Relaxed structures: Ni2MnGa

In Ni2MnGa, every Ga atom was replaced by Al, In, Sn or Sb. Each began in the structure of Ni2MnGa, and the atoms and the lattice relaxed within its symmetry.

Ni2MnAl (Fm-3m), spin-polarized, relaxed in PBEsol (Quantum ESPRESSO):
{"group": "Fm-3m", "cell": {"a": 5.714}, "sites": [["Al", "4a", 0, 0, 0], ["Mn", "4b", 0, 0, 0.5], ["Ni", "8c", 0.25, 0.25, 0.25]]}

Ni2MnSb (Fm-3m), held on the lattice of Ni2MnGa, spin-polarized, relaxed in PBEsol (Quantum ESPRESSO):
{"group": "Fm-3m", "cell": {"a": 5.713}, "sites": [["Mn", "4b", 0, 0, 0.5], ["Ni", "8c", 0.25, 0.25, 0.25], ["Sb", "4a", 0, 0, 0]]}
